Crystal record: HfPdPtAl (F-43m)

HfPdPtAl was built from HfPdAuAl (F-43m) by replacing Au by Pt.

Method
Our DFT code relaxed the cell in r2SCAN, with our DFT code's soft PAW datasets, plane waves to 500 eV, Gaussian smearing of 0.1 eV. That geometry also served for RPA@r2SCAN (VASP). A copy was also relaxed with the hybrid HSE06 (our DFT code) and PBEsol (our DFT code).

Computing times, on virtual CPUs of a shared AMD EPYC server
Method | k-points | One run
r2SCAN (our DFT code) | 11×11×11 | 39 s on 1 CPU
r2SCAN (GPAW) | 11×11×11 | not given
PBEsol (our DFT code) | 11×11×11 | 20 s on 1 CPU
MS-PBEl (VASP) | 11×11×11 | not given
SCAN (GPAW) | 11×11×11 | not given
HISS (our DFT code) | 9×9×9 | 44 s on 6 CPUs
HSE06 (our DFT code) | 9×9×9 | 41 s on 6 CPUs
RPA@r2SCAN (VASP) | n/a | not given
One run is the wall time to compute the 4-atom cell from scratch, at fixed geometry with those k-points, plus any analysis of its bands, orbitals and charges, which differs between methods. The RPA's time for a cell covers about twenty starts of its program, on the primitive cell and several k-meshes, which count as one run.

A machine-learned potential finds that this structure, once disturbed, distorts and gains at least 9 meV per atom. r2SCAN: This metal's shear constants change too much with the k-mesh or smearing to give. The RPA's numerical error is about 5 meV per atom in a crystal with a clear gap and 15 in one without, or at times three times that, so it doesn't resolve smaller differences. The Fermi velocity is from interpolated bands, which at times puts it 10 to 20% too low. HSE06 tends to make a metal's bands too wide and its moments too large, so a GGA is often nearer to measurement. The density of states is a broadened average over interpolated bands, and can be 20% or more from the value at the Fermi level itself.

Structure
The crystal is cubic (F-43m). Its primitive cell in fractional coordinates:
a, b, c = 4.523, 4.523, 4.523 Å; α, β, γ = 60°, 60°, 60°
Al 0.5 0.5 0.5
Pd 0.75 0.75 0.75
Hf 0 0 0
Pt 0.25 0.25 0.25

Properties
Property | Method and value
Formation energy (eV/atom) | r2SCAN gives −0.997, HSE06 gives −1.102, PBEsol gives −0.948, RPA@r2SCAN gives −0.964
Volume per atom (Å³) | r2SCAN gives 16.36, HSE06 gives 16.39, PBEsol gives 16.15
Density of states at E_F (states/eV per atom) | r2SCAN gives 0.50, HSE06 gives 0.42, PBEsol gives 0.54
Highest phonon at Γ (cm⁻¹) | HSE06 gives 232, PBEsol gives 236
Mean Fermi velocity (10⁵ m/s) | r2SCAN gives 5.4, HSE06 gives 6.1, PBEsol gives 5.1

It has no band gap in r2SCAN. It has none in HISS or HSE06 either.

Stability
At 0 K, the hybrid HISS in our DFT code finds it unstable against strain.